Computed properties of W4PdSi5 (P4/mmm)

W4PdSi5 was modelled from Ru4PdSi5 (P4/mmm; itself made from RuSi by substitution) by replacing Ru by W.

Method
We optimised the atoms and lattice with plane-wave r2SCAN in our DFT code, keeping the symmetry. For comparison we relaxed it with the hybrid HSE06 (our DFT code) and PBEsol (our DFT code).

Computing times, on virtual CPUs of a shared AMD EPYC server
Method | k-points | One run
r2SCAN (our DFT code) | 10×10×2 | 51 s on 1 CPU
r2SCAN (VASP) | 10×10×2 | not given
PBEsol (our DFT code) | 10×10×2 | 23 s on 1 CPU
MS-B86bl (VASP) | 10×10×2 | not given
r2SCAN+SOC (our DFT code) | 10×10×2 | 89 s on 1 CPU
HSE06 (our DFT code) | 10×10×2 | 50 s on 4 CPUs
One run is the wall time to compute the 10-atom cell from scratch, at fixed geometry with those k-points, plus any analysis of its bands, orbitals and charges, which differs between methods.

A machine-learned potential finds that this structure, once disturbed, distorts and gains at least 16 meV per atom. HSE06 tends to make a metal's bands too wide and its moments too large, so a GGA is often nearer to measurement. The density of states is a broadened average over interpolated bands, and can be 20% or more from the value at the Fermi level itself.

Properties
Method | Formation energy (eV/atom) | Volume per atom (Å³) | Bulk modulus (GPa) | Density of states at E_F (states/eV per atom)
r2SCAN | 0.092 | 14.00 | n/a | 0.66
HSE06 | 0.080 | 13.98 | n/a | 0.52
PBEsol | −0.068 | 13.89 | 227 | 0.69

It has no band gap in r2SCAN, and the states at the Fermi level are mainly W d. It has none in HSE06 either.

Stability
At 0 K, PBEsol finds no imaginary vibration at the zone centre, though the machine-learned potential PET-MAD-S 1.6 finds it unstable, with imaginary vibration in a supercell of 40 atoms (down to 63i cm⁻¹). In r2SCAN it is unstable against its elements.

Structure
The crystal is tetragonal (P4/mmm). Its primitive cell in JSON:
{"lattice_angstrom": [[3.0913, 0.0, 0.0], [0.0, 3.0913, 0.0], [0.0, 0.0, 14.6524]], "species": ["Si", "Si", "Si", "Si", "Si", "W", "W", "W", "W", "Pd"], "fractional": [[0.5, 0.5, 0.0], [0.5, 0.5, 0.2002], [0.5, 0.5, 0.3927], [0.5, 0.5, 0.6073], [0.5, 0.5, 0.7998], [0.0, 0.0, 0.9001], [0.0, 0.0, 0.0999], [0.0, 0.0, 0.3009], [0.0, 0.0, 0.6991], [0.0, 0.0, 0.5]]}